Relaxed structures: Na4NiPtSe4

In Na4NiPtSe4, every Na atom was replaced by Li, K, Ag or Cs. Each began in the structure of Na4NiPtSe4, and the atoms and the lattice relaxed within its symmetry.

Ag4NiPtSe4 (Cm), held on the lattice of Na4NiPtSe4, relaxed in PBEsol (VASP):
{"group": "Cm", "cell": {"a": 10.751, "b": 3.599, "c": 11.22, "beta": 90.02}, "sites": [["Ag", "2a", 0.0591, 0, 0.0057], ["Ag", "2a", 0.1268, 0.5, 0.1864], ["Ag", "2a", 0.3657, 0, 0.6809], ["Ag", "2a", 0.4469, 0.5, 0.4994], ["Ni", "2a", 0.3693, 0, 0.1478], ["Pt", "2a", 0.1334, 0.5, 0.6427], ["Se", "2a", 0.0483, 0, 0.7726], ["Se", "2a", 0.2055, 0, 0.5072], ["Se", "2a", 0.3012, 0.5, 0.0272], ["Se", "2a", 0.4438, 0.5, 0.2665]]}
